Relaxed structures: CsAuNH3

In CsAuNH3, one Cs atom in 8 was replaced by K, Rb or Ba. All runs used one cell of 48 atoms, in which the atoms and the lattice relaxed.

CsAuNH3 (C2/c), relaxed in r2SCAN:
{"group": "C2/c", "cell": {"a": 7.628, "b": 7.003, "c": 16.613, "beta": 103.02}, "sites": [["Au", "8f", 0.099, 0.3748, 0.9511], ["Cs", "8f", 0.073, 0.1242, 0.3948], ["H", "8f", 0.1204, 0.2962, 0.7007], ["H", "8f", 0.173, 0.2945, 0.8024], ["H", "8f", 0.2471, 0.1261, 0.7505], ["N", "8f", 0.2232, 0.2691, 0.751]]}

K substituting for Cs in CsAuNH3 (C2/c), 1 in 8, relaxed in r2SCAN:
48
Lattice="-0.0176 -6.9555 0.0124 -7.5881 -0.0199 0.0113 0.0177 -3.4484 -16.0471" pbc="T T T"
Au -0.836 -7.859 -15.381
Au -4.827 -4.253 -15.424
Cs -4.727 -7.76 -14.405
Cs -0.914 -4.377 -14.41
H -7.386 -7.254 -12.887
H -2.002 -7.29 -12.865
H -5.85 -3.763 -12.859
H -3.649 -3.77 -12.946
N -6.823 -7.05 -12.053
N -2.603 -7.091 -12.059
H -2.779 -6.087 -12.071
H -6.672 -6.043 -12.051
N -3.064 -3.615 -12.117
H -2.861 -2.617 -12.101
H -6.662 -9.557 -12.018
N -6.44 -3.6 -12.037
H -3.657 -3.802 -11.301
H -7.418 -7.254 -11.242
H -2.035 -7.268 -11.221
H -5.856 -3.776 -11.211
Cs -4.723 -7.809 -9.709
Cs -0.976 -4.337 -9.718
Au -0.934 -7.796 -8.814
Au -4.732 -4.335 -8.801
Au -6.64 -2.617 -7.259
Au -2.863 -6.051 -7.154
Cs -6.637 -6.095 -6.27
Cs -2.838 -2.556 -6.322
H -5.517 -3.179 -4.877
H -0.152 -3.166 -4.846
H -1.69 -6.617 -4.672
H -4.035 -6.626 -4.571
H -4.76 -4.358 -4.032
H -0.931 -4.357 -4.032
N -4.946 -3.356 -4.042
N -0.74 -3.356 -4.027
H -0.916 -0.86 -3.873
N -4.636 -6.821 -3.765
N -1.11 -6.811 -3.847
H -4.806 -0.867 -3.801
H -5.55 -3.175 -3.231
H -0.152 -3.19 -3.199
H -1.709 -6.63 -3.029
H -4.05 -6.66 -2.931
K -6.696 -6.123 -1.752
Cs -2.844 -2.635 -1.715
Au -6.632 -2.639 -0.88
Au -2.82 -6.105 -0.748

K substituting for Cs in CsAuNH3 (C2/c), 1 in 8, relaxed in PBEsol:
48
Lattice="-0.0225 -6.7528 0.007 -7.6827 -0.0244 0.0073 0.0079 -3.3594 -15.4758" pbc="T T T"
Au -0.864 -7.641 -14.911
Au -4.896 -4.148 -14.937
Cs -4.831 -7.551 -13.862
Cs -0.919 -4.26 -13.865
H -7.556 -7.215 -12.463
H -2.013 -7.201 -12.463
H -3.74 -3.77 -12.536
H -5.875 -3.842 -12.443
H -2.787 -5.978 -11.659
N -3.147 -3.609 -11.694
H -2.964 -2.593 -11.679
N -6.983 -7.017 -11.615
N -2.618 -6.997 -11.641
H -6.841 -5.994 -11.61
N -6.469 -3.666 -11.605
H -6.645 -2.649 -11.603
H -3.744 -3.803 -10.862
H -7.581 -7.224 -10.786
H -2.039 -7.166 -10.79
H -5.877 -3.844 -10.764
Cs -4.791 -7.602 -9.396
Cs -1.002 -4.213 -9.407
Au -0.977 -7.57 -8.414
Au -4.787 -4.228 -8.413
Au -6.732 -2.553 -7.088
Au -2.89 -5.897 -6.997
Cs -2.883 -2.503 -6.07
Cs -6.721 -5.928 -6.041
H -5.643 -2.963 -4.739
H -0.119 -2.932 -4.713
H -1.76 -6.297 -4.561
H -4.027 -6.303 -4.486
H -4.895 -4.15 -3.867
H -0.877 -4.144 -3.875
N -5.062 -3.132 -3.889
N -0.708 -3.126 -3.876
H -4.79 -7.536 -3.699
H -1.026 -7.515 -3.733
N -4.633 -6.516 -3.668
N -1.175 -6.494 -3.721
H -5.668 -2.934 -3.062
H -0.11 -2.952 -3.036
H -1.779 -6.302 -2.889
H -4.045 -6.35 -2.817
K -6.766 -5.933 -1.755
Cs -2.883 -2.554 -1.667
Au -6.72 -2.556 -0.774
Au -2.877 -5.926 -0.636

Rb substituting for Cs in CsAuNH3 (C2/c), 1 in 8, relaxed in r2SCAN:
48
Lattice="-0.01 -6.975 0.0043 -7.5997 -0.0113 0.0138 0.0266 -3.4772 -16.1232" pbc="T T T"
Au -0.879 -7.865 -15.4
Au -4.784 -4.308 -15.414
Cs -0.916 -4.378 -14.457
Cs -4.725 -7.815 -14.449
H -3.638 -3.808 -12.973
H -7.399 -7.27 -12.938
H -2.009 -7.322 -12.908
H -5.847 -3.783 -12.897
H -6.647 -9.586 -12.073
N -6.829 -7.079 -12.106
N -2.606 -7.126 -12.098
H -6.663 -6.074 -12.101
H -2.781 -6.122 -12.108
N -6.44 -3.61 -12.079
N -3.055 -3.644 -12.143
H -2.862 -2.644 -12.131
H -7.423 -7.277 -11.293
H -2.034 -7.305 -11.263
H -5.858 -3.786 -11.251
H -3.648 -3.832 -11.327
Cs -4.73 -7.846 -9.753
Cs -0.958 -4.363 -9.759
Au -0.927 -7.837 -8.856
Au -4.732 -4.357 -8.841
Au -6.648 -2.629 -7.278
Au -2.854 -6.094 -7.224
Cs -2.835 -2.594 -6.355
Cs -6.64 -6.113 -6.327
H -5.531 -3.171 -4.884
H -1.705 -6.666 -4.775
H -0.151 -3.195 -4.841
H -3.986 -6.632 -4.703
N -4.957 -3.346 -4.05
H -0.93 -4.385 -4.028
H -4.774 -4.348 -4.038
N -0.743 -3.383 -4.025
H -0.933 -0.875 -3.952
N -4.583 -6.828 -3.893
N -1.126 -6.847 -3.947
H -4.754 -0.855 -3.915
H -5.555 -3.156 -3.238
H -0.161 -3.207 -3.196
H -4.002 -6.657 -3.06
H -1.723 -6.661 -3.131
Rb -6.672 -6.111 -1.732
Cs -2.853 -2.621 -1.708
Au -2.837 -6.108 -0.772
Au -6.642 -2.627 -0.837

Rb substituting for Cs in CsAuNH3 (C2/c), 1 in 8, relaxed in PBEsol:
48
Lattice="-0.0119 -6.7725 0.0037 -7.6993 -0.0129 0.0088 0.0167 -3.3772 -15.5298" pbc="T T T"
Au -0.899 -7.64 -14.913
Au -4.854 -4.193 -14.921
Cs -4.814 -7.598 -13.887
Cs -0.927 -4.256 -13.894
H -7.564 -7.212 -12.501
H -2.013 -7.232 -12.484
H -5.879 -3.84 -12.466
H -3.733 -3.809 -12.545
N -6.986 -7.023 -11.653
N -2.615 -7.03 -11.659
H -2.78 -6.01 -11.673
N -3.143 -3.642 -11.701
H -2.967 -2.624 -11.69
H -6.833 -6.002 -11.646
N -6.474 -3.654 -11.632
H -6.647 -2.637 -11.635
H -3.74 -3.836 -10.87
H -7.585 -7.225 -10.824
H -2.034 -7.203 -10.81
H -5.885 -3.831 -10.788
Cs -4.801 -7.623 -9.425
Cs -0.982 -4.23 -9.432
Au -0.964 -7.602 -8.44
Au -4.794 -4.234 -8.434
Au -2.89 -5.921 -7.051
Au -6.739 -2.553 -7.099
Cs -6.731 -5.935 -6.079
Cs -2.878 -2.522 -6.093
H -1.779 -6.342 -4.651
H -0.112 -2.957 -4.705
H -5.656 -2.943 -4.745
H -3.992 -6.303 -4.596
H -0.878 -4.17 -3.878
H -4.907 -4.133 -3.88
N -0.708 -3.152 -3.873
N -5.073 -3.115 -3.896
H -4.744 -7.533 -3.792
H -1.035 -7.55 -3.811
N -4.589 -6.512 -3.77
N -1.194 -6.53 -3.809
H -5.676 -2.917 -3.068
H -1.794 -6.335 -2.978
H -0.118 -2.976 -3.029
H -4 -6.341 -2.923
Rb -6.753 -5.936 -1.723
Cs -2.893 -2.548 -1.663
Au -2.881 -5.936 -0.656
Au -6.733 -2.556 -0.723

Ba substituting for Cs in CsAuNH3 (C2/c), 1 in 8, spin-polarized, relaxed in r2SCAN:
48
Lattice="0.0526 -6.9606 0.1899 -7.3669 0.0581 0.0822 0.1992 -3.0254 -16.5868" pbc="T T T"
Au -4.52 -3.787 -16.034
Au -0.487 -7.481 -15.823
Cs -4.248 -7.235 -14.767
Cs -0.693 -3.98 -14.711
H -1.52 -7.592 -13.23
H -3.691 -4.034 -13.23
H -6.735 -6.544 -13.098
H -5.7 -2.584 -12.642
N -2.099 -7.403 -12.402
H -2.245 -6.392 -12.415
N -3.089 -3.925 -12.408
H -2.87 -2.928 -12.383
N -6.192 -6.285 -12.27
H -6.179 -5.266 -12.239
N -6.305 -2.907 -11.89
H -1.502 -7.573 -11.579
H -3.671 -4.095 -11.582
H -6.757 -6.586 -11.471
H -6.807 -2.09 -11.532
H -5.69 -3.201 -11.12
Cs -4.196 -7.442 -9.887
Cs -0.965 -4.319 -9.829
Au -0.394 -7.784 -9.271
Au -4.514 -4.014 -8.853
Au -6.301 -2.259 -7.472
Au -2.906 -5.296 -6.775
Cs -2.612 -1.817 -6.66
Cs -6.48 -5.747 -6.268
H -5.206 -2.844 -5.219
H -0.033 -2.738 -5.142
H -4.086 -3.896 -4.673
H -1.536 -6.258 -4.508
H -1.13 -3.781 -4.52
H -4.052 -6.324 -4.387
N -4.588 -3.043 -4.419
N -0.667 -2.889 -4.348
H -4.595 -0.799 -3.968
H -0.985 -7.676 -3.879
N -1.032 -6.667 -3.711
N -4.525 -6.755 -3.587
H -5.184 -3.249 -3.614
H -0.089 -2.996 -3.506
H -1.671 -6.542 -2.908
H -3.867 -6.632 -2.799
Cs -2.708 -2.686 -1.762
Ba -6.471 -6.131 -1.472
Au -6.402 -2.678 -0.889
Au -2.618 -6.158 -0.591

Ba substituting for Cs in CsAuNH3 (C2/c), 1 in 8, spin-polarized, relaxed in PBEsol:
48
Lattice="0.0445 -6.8121 0.2154 -7.3723 0.0476 0.0683 0.171 -2.8855 -16.0498" pbc="T T T"
Au -4.533 -3.707 -15.575
Au -0.518 -7.274 -15.312
Cs -4.315 -7.065 -14.267
Cs -0.657 -3.86 -14.207
H -3.673 -3.826 -12.87
H -1.572 -7.315 -12.849
H -6.802 -6.435 -12.722
H -5.674 -2.624 -12.151
N -2.159 -7.133 -12.006
H -2.312 -6.11 -12.015
N -3.07 -3.702 -12.033
H -2.848 -2.693 -12.021
N -6.264 -6.181 -11.871
H -6.281 -5.149 -11.806
N -6.297 -2.953 -11.402
H -1.547 -7.307 -11.173
H -3.661 -3.867 -11.196
H -6.844 -6.523 -11.076
H -6.828 -2.129 -11.055
H -5.681 -3.227 -10.601
Cs -4.264 -7.251 -9.592
Cs -1.029 -4.234 -9.46
Au -0.429 -7.611 -8.988
Au -4.486 -3.913 -8.48
Au -6.335 -2.196 -7.286
Cs -2.638 -1.661 -6.48
Au -2.916 -5.073 -6.417
Cs -6.476 -5.612 -6.009
H -5.287 -2.627 -5.109
H -0.056 -2.629 -5.081
H -4.126 -3.663 -4.566
H -1.224 -3.656 -4.511
H -1.553 -6.094 -4.332
N -4.649 -2.807 -4.298
N -0.704 -2.792 -4.279
H -4.003 -6.067 -4.213
H -1.06 -0.759 -3.959
H -4.508 -0.749 -3.864
N -1.039 -6.549 -3.547
H -5.24 -3.025 -3.472
N -4.484 -6.547 -3.424
H -0.124 -2.973 -3.433
H -1.675 -6.431 -2.719
H -3.829 -6.432 -2.611
Cs -2.7 -2.705 -1.72
Ba -6.481 -6.061 -1.437
Au -6.409 -2.684 -0.85
Au -2.593 -6.098 -0.47
